Computed properties of Mg5Zn3S7Se (P3m1)

This crystal was derived from Cd5Zn3S7Se (P3m1; itself made from CdS by substitution) by replacing Cd by Mg.

Method
PBE: plane-wave DFT (VASP), gave the structure
PET-OMat-S: machine-learned potential, relaxed for itself
LDA: plane-wave DFT (GPAW), at the PBE geometry

Computing times, on virtual CPUs of a shared server
Method | k-points | One run
PBE (VASP) | 8×8×1 | not given
LDA (GPAW) | 8×8×1 | 2.9 min on 4 CPUs
PET-OMat-S | n/a | under 1 s on 1 CPU
One run is the wall time to compute the 16-atom cell from scratch, at fixed geometry with those k-points, plus any analysis of its bands, orbitals and charges, which differs between methods.

The formation energy's elemental references include the S8 molecule.

Structure
The crystal is trigonal (P3m1). Its primitive cell in fractional coordinates:
a, b, c = 3.987, 3.987, 26.03 Å; α, β, γ = 90°, 90°, 120°
S 0 0 0.2172
S 0.6667 0.3333 0.0984
S 0 0 0.4694
S 0.6667 0.3333 0.3429
S 0 0 0.7226
S 0.6667 0.3333 0.5958
S 0.6667 0.3333 0.8417
Zn 0 0 0.1265
Zn 0 0 0.869
Zn 0.6667 0.3333 0.7508
Se 0 0 0.9645
Mg 0.6667 0.3333 0.0033
Mg 0 0 0.3748
Mg 0.6667 0.3333 0.2482
Mg 0 0 0.6276
Mg 0.6667 0.3333 0.5012

Stability
At 0 K, PET-OMat-S finds no imaginary vibration in a supercell of 64 atoms.

Properties
Property | Method and value
Band gap (eV) | PBE gives 1.96, LDA gives 1.72
Formation energy (eV/atom) | PBE gives −1.153, PET-OMat-S gives −1.158
Volume per atom (Å³) | PBE gives 22.40, PET-OMat-S gives 22.44
Bulk modulus (GPa) | PET-OMat-S gives 58
Harmonic-mean electron mass (m_e) | PBE gives 0.239
Harmonic-mean hole mass (m_e) | PBE gives 0.71

In PBE the gap is direct; the valence edge is mainly Se p; the conduction edge is mainly Zn s and S s. Local-orbital PBE in the program CP2K has no result, as it failed a test of convergence.